LiFeMnO4 (Imma)

The starting structure is Materials Project mp-753432.

Method
VASP relaxed the atoms and the lattice in PBE+U, with PBE PAW potentials (Li_sv, O, Mn_pv, Fe_pv), a 520 eV cutoff, Gaussian smearing of 0.05 eV, U = 3.9 eV on Mn d, U = 5.3 eV on Fe d and 5×5×5 k-points along the computed cell's own vectors. r2SCAN was run once at that geometry, with no U, from the same starting spins. The spins are collinear and spin–orbit coupling is left out, so no moment has an orbital part. An atom's moment is the part within a sphere round it, so the atoms' moments needn't add up to the cell's. In a test, such moments on V to Ni lay typically 0.2 to 0.4 μB from measured ordered moments. In a test, a search of spin orders like the one below ended with antiparallel spins for three in four known antiferromagnets, and with parallel ones for seven in eight ferromagnets.

Computing times, on virtual CPUs of a shared Intel Xeon server
Method | k-points | Work | Runs | Total CPU time
PBE+U (VASP) | 5×5×5 | 1 cell of 14 atoms, relaxed | 6 | 37 min
r2SCAN (VASP) | 5×5×5 | 1 cell of 14 atoms, fixed geometry | 1 | 18 min
A total includes any relaxation, mostly from another method's geometry, and further runs for band edges, spin states, other properties or references, whose cells and meshes can differ.

The PBE+U formation energy is against the pure elements, each relaxed by the same method but with no U on Mn or Fe. It includes the fitted corrections of Wang et al. (2021) that the Materials Project uses: −0.687 eV for each O, −1.668 eV for each Mn and −2.256 eV for each Fe. In a test on known compounds, such values lay typically 0.05 eV per atom from measured enthalpies, and over 0.18 in one case of ten. It doesn't show whether the crystal is stable against other compounds.

Structure
The crystal is orthorhombic, Imma (No. 74), with a = 5.846 Å, b = 5.964 Å, c = 8.415 Å. These and the sites are of the conventional cell, and the computed one has 14 atoms.

Element | Site | Position | Spin moment in PBE+U (μB) | Spin moment in r2SCAN (μB)
Li | 4e | 0, 1/4, 0.3867 | 0.00 | 0.00
O | 8i | 0.2319, 3/4, 0.0211 | 0.21 | 0.22
O | 8h | 0, 0.5325, 0.2448 | 0.16 | 0.13
Mn | 4d | 1/4, 1/4, 3/4 | −3.13 | −2.90
Fe | 4a | 0, 0, 0 | 4.27 | 4.11

Results
Property | Method and value
Net spin moment of the 14-atom cell | PBE+U gives 4.00 μB, r2SCAN gives 4.00 μB
Formation energy | PBE+U gives −1.964 eV/atom
Volume | PBE+U gives 10.48 Å³ per atom

In PBE+U the state given has antiparallel spins that don't cancel, and a gap at the computed k-points. Its spins started with sizes of 5 μB on Mn and 5 μB on Fe. The crystal was first relaxed from a start with parallel spins, and two other patterns of signs were then tried at that geometry. The lower lay 30 meV per atom of Fe or Mn below the first state, so it was relaxed in its turn and is the one given. The first had parallel spins, with a net moment of 16.00 μB for this cell. An order that wasn't tried may lie lower. The relaxation kept the symmetry of the atoms and their starting spins. Any distortions of under 0.02 Å were then averaged out.